Computed properties of Ag2CuSn2 (I4/mmm)

Ag2CuSn2 was built from Ag2CuIn2 (Fmmm; itself made from Ag by substitution) by replacing In by Sn.

Structure relaxed by r2SCAN in our DFT code. Relaxed separately: the hybrid HSE06 (our DFT code), PBEsol (our DFT code) and the hybrid HISS (our DFT code).

Computing times, on virtual CPUs of a shared AMD EPYC server
Method | k-points | One run
r2SCAN (our DFT code) | 11×11×11 | 74 s on 1 CPU
r2SCAN (VASP) | 11×11×11 | not given
PBEsol (our DFT code) | 11×11×11 | 39 s on 1 CPU
LAK (VASP) | 11×11×11 | not given
HISS (our DFT code) | 9×9×9 | 36 s on 8 CPUs
HSE06 (our DFT code) | 9×9×9 | 35 s on 8 CPUs
One run is the wall time to compute the 5-atom cell from scratch, at fixed geometry with those k-points, plus any analysis of its bands, orbitals and charges, which differs between methods.

HSE06 tends to make a metal's bands too wide and its moments too large, so a GGA is often nearer to measurement. HISS tends to make a metal's bands too wide and its moments too large, so a GGA is often nearer to measurement. HISS is a doubly range-separated hybrid on PBE, with exact exchange only at middle range. The density of states is a broadened average over interpolated bands, and can be 20% or more from the value at the Fermi level itself.

Tetragonal, I4/mmm (No. 139), with a = 3.100 Å, c = 20.846 Å
Cu 2b (0, 0, 1/2)
Ag 4e (0, 0, 0.0728)
Sn 4e (0, 0, 0.3242)

At 0 K, PBEsol finds no imaginary vibration at the zone centre, though HSE06 finds it unstable against strain. In r2SCAN it is unstable against its elements.

Formation energy (eV/atom): r2SCAN gives 0.157, HSE06 gives 0.098, PBEsol gives 0.054
Volume per atom (Å³): r2SCAN gives 20.04, HSE06 gives 20.36, PBEsol gives 19.22, HISS gives 20.31
Bulk modulus (GPa): PBEsol gives 74
Density of states at E_F (states/eV per atom): r2SCAN gives 0.34, HSE06 gives 0.30, PBEsol gives 0.33, HISS gives 0.29
Highest phonon at Γ (cm⁻¹): HSE06 gives 162, PBEsol gives 174, HISS gives 166

It has no band gap in r2SCAN. It has none in HISS or HSE06 either. The machine-learned potential SevenNet-0 has no result, as it relaxes the crystal to another structure.